Relaxed structures: ZrTiN2

In ZrTiN2, every N atom was replaced by C or As. Each began in the structure of ZrTiN2, and the atoms and the lattice relaxed within its symmetry.

ZrTiN2 (P-3m1), relaxed in AM05 (VASP):
{"group": "P-3m1", "cell": {"a": 3.043, "c": 10.521}, "sites": [["N", "1a", 0, 0, 0], ["N", "1b", 0, 0, 0.5], ["N", "2c", 0, 0, 0.2367], ["Ti", "2d", "1/3", "2/3", 0.8822], ["Zr", "2d", "1/3", "2/3", 0.3683]]}

ZrTiN2 (P-3m1), relaxed in r2SCAN+D3(BJ) (our DFT code):
{"group": "P-3m1", "cell": {"a": 3.051, "c": 10.586}, "sites": [["N", "1a", 0, 0, 0], ["N", "1b", 0, 0, 0.5], ["N", "2c", 0, 0, 0.2368], ["Ti", "2d", "1/3", "2/3", 0.8821], ["Zr", "2d", "1/3", "2/3", 0.3683]]}

ZrTiN2 (P-3m1), relaxed in r2SCAN-L (VASP):
{"group": "P-3m1", "cell": {"a": 3.069, "c": 10.648}, "sites": [["N", "1a", 0, 0, 0], ["N", "1b", 0, 0, 0.5], ["N", "2c", 0, 0, 0.2369], ["Ti", "2d", "1/3", "2/3", 0.8821], ["Zr", "2d", "1/3", "2/3", 0.3684]]}

ZrTiN2 (P-3m1), relaxed in HSE06 (our DFT code):
{"group": "P-3m1", "cell": {"a": 3.049, "c": 10.548}, "sites": [["N", "1a", 0, 0, 0], ["N", "1b", 0, 0, 0.5], ["N", "2c", 0, 0, 0.237], ["Ti", "2d", "1/3", "2/3", 0.882], ["Zr", "2d", "1/3", "2/3", 0.3685]]}

ZrTiN2 (P-3m1), relaxed in LDA (CP2K):
{"group": "P-3m1", "cell": {"a": 3.02, "c": 10.465}, "sites": [["N", "1a", 0, 0, 0], ["N", "1b", 0, 0, 0.5], ["N", "2c", 0, 0, 0.2362], ["Ti", "2d", "1/3", "2/3", 0.8824], ["Zr", "2d", "1/3", "2/3", 0.368]]}

ZrTiC2 (P-3m1), unstable to distortion according to a learned potential, relaxed in r2SCAN (our DFT code):
{"group": "P-3m1", "cell": {"a": 3.278, "c": 9.917}, "sites": [["C", "1a", 0, 0, 0], ["C", "1b", 0, 0, 0.5], ["C", "2c", 0, 0, 0.2166], ["Ti", "2d", "1/3", "2/3", 0.8854], ["Zr", "2d", "1/3", "2/3", 0.3656]]}

ZrTiC2 (P-3m1), unstable to distortion according to a learned potential, relaxed in PBEsol (our DFT code):
{"group": "P-3m1", "cell": {"a": 3.259, "c": 9.78}, "sites": [["C", "1a", 0, 0, 0], ["C", "1b", 0, 0, 0.5], ["C", "2c", 0, 0, 0.217], ["Ti", "2d", "1/3", "2/3", 0.886], ["Zr", "2d", "1/3", "2/3", 0.3649]]}

ZrTiC2 (P-3m1), unstable to distortion according to a learned potential, relaxed in AM05 (VASP):
{"group": "P-3m1", "cell": {"a": 3.258, "c": 9.758}, "sites": [["C", "1a", 0, 0, 0], ["C", "1b", 0, 0, 0.5], ["C", "2c", 0, 0, 0.2165], ["Ti", "2d", "1/3", "2/3", 0.8861], ["Zr", "2d", "1/3", "2/3", 0.3648]]}

ZrTiC2 (P-3m1), unstable to distortion according to a learned potential, relaxed in r2SCAN+D3(BJ) (our DFT code):
{"group": "P-3m1", "cell": {"a": 3.265, "c": 9.874}, "sites": [["C", "1a", 0, 0, 0], ["C", "1b", 0, 0, 0.5], ["C", "2c", 0, 0, 0.2166], ["Ti", "2d", "1/3", "2/3", 0.8855], ["Zr", "2d", "1/3", "2/3", 0.3655]]}

ZrTiC2 (P-3m1), unstable to distortion according to a learned potential, relaxed in r2SCAN-L (VASP):
{"group": "P-3m1", "cell": {"a": 3.277, "c": 9.948}, "sites": [["C", "1a", 0, 0, 0], ["C", "1b", 0, 0, 0.5], ["C", "2c", 0, 0, 0.2177], ["Ti", "2d", "1/3", "2/3", 0.8851], ["Zr", "2d", "1/3", "2/3", 0.3658]]}

ZrTiC2 (P-3m1), unstable to distortion according to a learned potential, relaxed in HSE06 (our DFT code):
{"group": "P-3m1", "cell": {"a": 3.266, "c": 9.816}, "sites": [["C", "1a", 0, 0, 0], ["C", "1b", 0, 0, 0.5], ["C", "2c", 0, 0, 0.2148], ["Ti", "2d", "1/3", "2/3", 0.8858], ["Zr", "2d", "1/3", "2/3", 0.3655]]}

ZrTiAs2 (P-3m1), relaxed in PBEsol (our DFT code):
{"group": "P-3m1", "cell": {"a": 3.639, "c": 12.862}, "sites": [["As", "1a", 0, 0, 0], ["As", "1b", 0, 0, 0.5], ["As", "2c", 0, 0, 0.236], ["Ti", "2d", "1/3", "2/3", 0.8807], ["Zr", "2d", "1/3", "2/3", 0.3685]]}

ZrTiAs2 (P-3m1), relaxed in AM05 (VASP):
{"group": "P-3m1", "cell": {"a": 3.638, "c": 12.847}, "sites": [["As", "1a", 0, 0, 0], ["As", "1b", 0, 0, 0.5], ["As", "2c", 0, 0, 0.2358], ["Ti", "2d", "1/3", "2/3", 0.8813], ["Zr", "2d", "1/3", "2/3", 0.3688]]}

ZrTiAs2 (P-3m1), relaxed in r2SCAN+D3(BJ) (our DFT code):
{"group": "P-3m1", "cell": {"a": 3.655, "c": 12.901}, "sites": [["As", "1a", 0, 0, 0], ["As", "1b", 0, 0, 0.5], ["As", "2c", 0, 0, 0.236], ["Ti", "2d", "1/3", "2/3", 0.881], ["Zr", "2d", "1/3", "2/3", 0.3688]]}

ZrTiAs2 (P-3m1), relaxed in r2SCAN-L (VASP):
{"group": "P-3m1", "cell": {"a": 3.676, "c": 13.063}, "sites": [["As", "1a", 0, 0, 0], ["As", "1b", 0, 0, 0.5], ["As", "2c", 0, 0, 0.2366], ["Ti", "2d", "1/3", "2/3", 0.8805], ["Zr", "2d", "1/3", "2/3", 0.3691]]}

ZrTiAs2 (P-3m1), relaxed in HSE06 (our DFT code):
{"group": "P-3m1", "cell": {"a": 3.652, "c": 12.937}, "sites": [["As", "1a", 0, 0, 0], ["As", "1b", 0, 0, 0.5], ["As", "2c", 0, 0, 0.2359], ["Ti", "2d", "1/3", "2/3", 0.8802], ["Zr", "2d", "1/3", "2/3", 0.3692]]}

ZrTiAs2 (P-3m1), relaxed in LDA (CP2K):
{"group": "P-3m1", "cell": {"a": 3.616, "c": 12.721}, "sites": [["As", "1a", 0, 0, 0], ["As", "1b", 0, 0, 0.5], ["As", "2c", 0, 0, 0.2354], ["Ti", "2d", "1/3", "2/3", 0.8824], ["Zr", "2d", "1/3", "2/3", 0.3684]]}

ZrTiC2 (P-3m1), held on the lattice of ZrTiN2, relaxed in r2SCAN (our DFT code):
{"group": "P-3m1", "cell": {"a": 3.064, "c": 10.625}, "sites": [["C", "1a", 0, 0, 0], ["C", "1b", 0, 0, 0.5], ["C", "2c", 0, 0, 0.2275], ["Ti", "2d", "1/3", "2/3", 0.8832], ["Zr", "2d", "1/3", "2/3", 0.3674]]}

ZrTiC2 (P-3m1), held on the lattice of ZrTiN2, relaxed in PBEsol (our DFT code):
{"group": "P-3m1", "cell": {"a": 3.044, "c": 10.532}, "sites": [["C", "1a", 0, 0, 0], ["C", "1b", 0, 0, 0.5], ["C", "2c", 0, 0, 0.2269], ["Ti", "2d", "1/3", "2/3", 0.8837], ["Zr", "2d", "1/3", "2/3", 0.3669]]}

ZrTiC2 (P-3m1), held on the lattice of ZrTiN2, relaxed in AM05 (VASP):
{"group": "P-3m1", "cell": {"a": 3.043, "c": 10.521}, "sites": [["C", "1a", 0, 0, 0], ["C", "1b", 0, 0, 0.5], ["C", "2c", 0, 0, 0.2267], ["Ti", "2d", "1/3", "2/3", 0.8838], ["Zr", "2d", "1/3", "2/3", 0.3668]]}

ZrTiC2 (P-3m1), held on the lattice of ZrTiN2, relaxed in r2SCAN+D3(BJ) (our DFT code):
{"group": "P-3m1", "cell": {"a": 3.051, "c": 10.586}, "sites": [["C", "1a", 0, 0, 0], ["C", "1b", 0, 0, 0.5], ["C", "2c", 0, 0, 0.2274], ["Ti", "2d", "1/3", "2/3", 0.8833], ["Zr", "2d", "1/3", "2/3", 0.3673]]}

ZrTiC2 (P-3m1), held on the lattice of ZrTiN2, relaxed in r2SCAN-L (VASP):
{"group": "P-3m1", "cell": {"a": 3.069, "c": 10.648}, "sites": [["C", "1a", 0, 0, 0], ["C", "1b", 0, 0, 0.5], ["C", "2c", 0, 0, 0.2277], ["Ti", "2d", "1/3", "2/3", 0.8831], ["Zr", "2d", "1/3", "2/3", 0.3675]]}

ZrTiC2 (P-3m1), held on the lattice of ZrTiN2, relaxed in HSE06 (our DFT code):
{"group": "P-3m1", "cell": {"a": 3.05, "c": 10.544}, "sites": [["C", "1a", 0, 0, 0], ["C", "1b", 0, 0, 0.5], ["C", "2c", 0, 0, 0.2265], ["Ti", "2d", "1/3", "2/3", 0.8832], ["Zr", "2d", "1/3", "2/3", 0.3674]]}
